Relaxed structures: Ba2SrCl6

In Ba2SrCl6, every Sr atom was replaced by Mg or Ca. Each began in the structure of Ba2SrCl6, and the atoms and the lattice relaxed within its symmetry.

Ba2SrCl6 (P-62m), relaxed in PBE0-1/3+SOC (our DFT code):
{"group": "P-62m", "cell": {"a": 8.025, "c": 4.493}, "sites": [["Ba", "2c", "1/3", "2/3", 0], ["Cl", "3f", 0, 0.2482, 0], ["Cl", "3g", 0, 0.5929, 0.5], ["Sr", "1b", 0, 0, 0.5]]}

Ba2MgCl6 (P-62m), unstable to distortion according to a learned potential, relaxed in PBEsol (our DFT code):
{"group": "P-62m", "cell": {"a": 7.981, "c": 3.992}, "sites": [["Ba", "2c", "1/3", "2/3", 0], ["Cl", "3f", 0, 0.2289, 0], ["Cl", "3g", 0, 0.5825, 0.5], ["Mg", "1b", 0, 0, 0.5]]}

Ba2MgCl6 (P-62m), unstable to distortion according to a learned potential, relaxed in r2SCAN+D3(BJ) (our DFT code):
{"group": "P-62m", "cell": {"a": 8.081, "c": 3.996}, "sites": [["Ba", "2c", "1/3", "2/3", 0], ["Cl", "3f", 0, 0.2275, 0], ["Cl", "3g", 0, 0.5817, 0.5], ["Mg", "1b", 0, 0, 0.5]]}

Ba2MgCl6 (P-62m), unstable to distortion according to a learned potential, relaxed in HSE06 (VASP):
{"group": "P-62m", "cell": {"a": 8.133, "c": 4.018}, "sites": [["Ba", "2c", "1/3", "2/3", 0], ["Cl", "3f", 0, 0.2258, 0], ["Cl", "3g", 0, 0.5776, 0.5], ["Mg", "1b", 0, 0, 0.5]]}

Ba2MgCl6 (P-62m), unstable to distortion according to a learned potential, relaxed in PBE0-1/3+SOC (our DFT code):
{"group": "P-62m", "cell": {"a": 8.111, "c": 4.016}, "sites": [["Ba", "2c", "1/3", "2/3", 0], ["Cl", "3f", 0, 0.2263, 0], ["Cl", "3g", 0, 0.5785, 0.5], ["Mg", "1b", 0, 0, 0.5]]}

Ba2CaCl6 (P-62m), relaxed in PBEsol (our DFT code):
{"group": "P-62m", "cell": {"a": 7.895, "c": 4.266}, "sites": [["Ba", "2c", "1/3", "2/3", 0], ["Ca", "1b", 0, 0, 0.5], ["Cl", "3f", 0, 0.241, 0], ["Cl", "3g", 0, 0.5937, 0.5]]}

Ba2CaCl6 (P-62m), relaxed in r2SCAN+D3(BJ) (our DFT code):
{"group": "P-62m", "cell": {"a": 7.98, "c": 4.291}, "sites": [["Ba", "2c", "1/3", "2/3", 0], ["Ca", "1b", 0, 0, 0.5], ["Cl", "3f", 0, 0.2407, 0], ["Cl", "3g", 0, 0.5938, 0.5]]}

Ba2CaCl6 (P-62m), relaxed in HSE06 (VASP):
{"group": "P-62m", "cell": {"a": 8.018, "c": 4.346}, "sites": [["Ba", "2c", "1/3", "2/3", 0], ["Ca", "1b", 0, 0, 0.5], ["Cl", "3f", 0, 0.2409, 0], ["Cl", "3g", 0, 0.5921, 0.5]]}

Ba2CaCl6 (P-62m), relaxed in PBE0-1/3+SOC (our DFT code):
{"group": "P-62m", "cell": {"a": 8.006, "c": 4.333}, "sites": [["Ba", "2c", "1/3", "2/3", 0], ["Ca", "1b", 0, 0, 0.5], ["Cl", "3f", 0, 0.2408, 0], ["Cl", "3g", 0, 0.5921, 0.5]]}

Ba2CaCl6 (P-62m), held on the lattice of Ba2SrCl6, relaxed in r2SCAN (our DFT code):
{"group": "P-62m", "cell": {"a": 8.041, "c": 4.486}, "sites": [["Ba", "2c", "1/3", "2/3", 0], ["Ca", "1b", 0, 0, 0.5], ["Cl", "3f", 0, 0.2406, 0], ["Cl", "3g", 0, 0.5946, 0.5]]}

Ba2CaCl6 (P-62m), held on the lattice of Ba2SrCl6, relaxed in PBEsol (our DFT code):
{"group": "P-62m", "cell": {"a": 7.918, "c": 4.421}, "sites": [["Ba", "2c", "1/3", "2/3", 0], ["Ca", "1b", 0, 0, 0.5], ["Cl", "3f", 0, 0.2408, 0], ["Cl", "3g", 0, 0.5948, 0.5]]}

Ba2CaCl6 (P-62m), held on the lattice of Ba2SrCl6, relaxed in r2SCAN+D3(BJ) (our DFT code):
{"group": "P-62m", "cell": {"a": 8.002, "c": 4.453}, "sites": [["Ba", "2c", "1/3", "2/3", 0], ["Ca", "1b", 0, 0, 0.5], ["Cl", "3f", 0, 0.2405, 0], ["Cl", "3g", 0, 0.5949, 0.5]]}

Ba2CaCl6 (P-62m), held on the lattice of Ba2SrCl6, relaxed in HSE06 (VASP):
{"group": "P-62m", "cell": {"a": 8.041, "c": 4.508}, "sites": [["Ba", "2c", "1/3", "2/3", 0], ["Ca", "1b", 0, 0, 0.5], ["Cl", "3f", 0, 0.2412, 0], ["Cl", "3g", 0, 0.5942, 0.5]]}

Ba2CaCl6 (P-62m), held on the lattice of Ba2SrCl6, relaxed in PBE0-1/3+SOC (our DFT code):
{"group": "P-62m", "cell": {"a": 8.025, "c": 4.493}, "sites": [["Ba", "2c", "1/3", "2/3", 0], ["Ca", "1b", 0, 0, 0.5], ["Cl", "3f", 0, 0.241, 0], ["Cl", "3g", 0, 0.594, 0.5]]}
